Computed properties of ZnZrO3 (R3c)

ZnZrO3 was derived from MnZrO3 (Cc; itself made from V2O3 by substitution) by replacing Mn by Zn.

We optimised the atoms and lattice with plane-wave PBE in GPAW, keeping the symmetry. We then ran the hybrid HSE06 (VASP) on the result. For comparison we relaxed it with PBE+U (VASP; U = 4.5 eV on Mn d, U = 4.3 eV on Fe d, U = 5 eV on Co d, U = 5 eV on Zn d) and the machine-learned potential SevenNet-0.

Computing times, on virtual CPUs of a shared server
Method | k-points | One run
PBE (GPAW) | 6×6×6 | 2.6 min on 4 CPUs
PBE+U (VASP) | 6×6×6 | not given
r2SCAN (Quantum ESPRESSO) | 6×6×6 | not given
HSE06 (VASP) | 3×3×3 | not given
SevenNet-0 | n/a | under 1 s on 1 CPU
One run is the wall time to compute the 10-atom cell from scratch, at fixed geometry with those k-points, plus any analysis of its bands, orbitals and charges, which differs between methods.

The crystal is trigonal (R3c). Its primitive cell in extended XYZ format, in Å:
10
Lattice="1.5199 2.6698 4.8464 -3.1043 0 4.8258 1.5199 -2.6698 4.8464" pbc="T T T"
O 0.806 -2.366 6.12
O -0.746 2.366 8.533
O 0.846 -0.57 3.7
O -0.973 0.462 10.952
O -0.707 0.57 6.113
O 0.579 -0.462 8.539
Zn 0.751 1.335 4.363
Zn -0.801 -1.335 6.775
Zr 0.737 1.335 7.543
Zr -0.815 -1.335 9.956

Zr has 6 O at 2.06 to 2.17 Å; Zn has 6 O at 2.02 to 2.40 Å.

Band gap (eV): PBE gives 3.62, HSE06 gives 5.34, PBE+U gives 4.05
Formation energy (eV/atom): PBE gives −2.554
Volume per atom (Å³): PBE gives 11.95, PBE+U gives 11.80, SevenNet-0 gives 12.14
Bulk modulus (GPa): SevenNet-0 gives 165
Harmonic-mean electron mass (m_e): PBE gives 0.483
Highest TO phonon at Γ (cm⁻¹): SevenNet-0 gives 698

In PBE the gap is direct; the valence edge is mainly O p; the conduction edge is mainly Zn s and O s.

At 0 K, PBE in the program VASP finds no imaginary vibration at the zone centre.